Orthorhombic EuFe2Al10 from first principles

The starting structure is that of TbFe2Al10 (Cmcm), with Tb replaced by Eu.

VASP relaxed the atoms and the lattice in PBE+U, with PBE PAW potentials (Al, Fe_pv, Eu), a 520 eV cutoff, Gaussian smearing of 0.1 eV, U = 6 eV on Eu f and 4×4×3 k-points along the computed cell's own vectors. The spins are collinear and spin–orbit coupling is left out, so no moment has an orbital part. An atom's moment is the part within a sphere round it, so the atoms' moments needn't add up to the cell's. In a test, a search of spin orders like the one below ended with antiparallel spins for three in four known antiferromagnets, and with parallel ones for seven in eight ferromagnets.

Computing times, on virtual CPUs of a shared Intel Xeon server
Method | k-points | Work | Runs | Total CPU time
PBE+U (VASP) | 4×4×3 | 1 cell of 26 atoms, relaxed | 5 | 17 h
A total includes any relaxation, mostly from another method's geometry, and further runs for band edges, spin states, other properties or references, whose cells and meshes can differ.

The PBE+U formation energy is against the pure elements, each relaxed by the same method, and has no fitted corrections. In a test on known compounds, such values lay typically 0.05 eV per atom from measured enthalpies, and over 0.18 in one case of ten. It doesn't show whether the crystal is stable against other compounds.

The crystal is orthorhombic (Cmcm). Its 26-atom cell in JSON:
{"lattice_angstrom": [[4.4904, -5.105, 0.0], [4.4904, 5.105, 0.0], [0.0, 0.0, 9.0605]], "species": ["Al", "Al", "Al", "Al", "Al", "Al", "Al", "Al", "Al", "Al", "Al", "Al", "Al", "Al", "Al", "Al", "Al", "Al", "Al", "Al", "Fe", "Fe", "Fe", "Fe", "Eu", "Eu"], "fractional": [[0.9126, 0.6303, 0.75], [0.6303, 0.9126, 0.25], [0.0874, 0.3697, 0.25], [0.3697, 0.0874, 0.75], [0.0245, 0.2784, 0.75], [0.2784, 0.0245, 0.25], [0.9755, 0.7216, 0.25], [0.7216, 0.9755, 0.75], [0.3388, 0.6612, 0.4031], [0.6612, 0.3388, 0.5969], [0.3388, 0.6612, 0.0969], [0.6612, 0.3388, 0.9031], [0.125, 0.875, 0.9516], [0.875, 0.125, 0.0484], [0.125, 0.875, 0.5484], [0.875, 0.125, 0.4516], [0.2718, 0.2718, 0.0], [0.2718, 0.2718, 0.5], [0.7282, 0.7282, 0.0], [0.7282, 0.7282, 0.5], [0.0, 0.5, 0.0], [0.5, 0.0, 0.0], [0.0, 0.5, 0.5], [0.5, 0.0, 0.5], [0.3811, 0.6189, 0.75], [0.6189, 0.3811, 0.25]]}

Spin moments in μB, in the same order of atoms:
PBE+U: 0.00 0.00 0.00 0.00 0.00 0.00 0.00 0.00 0.00 0.00 0.00 0.00 0.00 0.00 0.00 0.00 0.00 0.00 0.00 0.00 0.00 0.00 0.00 0.00 6.68 −6.68

Net spin moment of the 26-atom cell: PBE+U gives 0.00 μB
Formation energy: PBE+U gives −0.291 eV/atom
Volume: PBE+U gives 15.98 Å³ per atom

In PBE+U the state given has antiparallel spins that cancel, and no gap or one of under 0.1 eV. Its spins started with sizes of 7 μB on Eu. The crystal was first relaxed from a start with the spin of Eu opposed to those of the 3d metals, and two other patterns of signs were then tried at that geometry. The lower lay 4 meV per atom of Eu below the first state, so it was relaxed in its turn and is the one given. The first had parallel spins, with a net moment of 13.73 μB for this cell. So small a difference leaves the true order open. The relaxation kept the symmetry of the atoms and their starting spins. Any distortions of under 0.02 Å were then averaged out.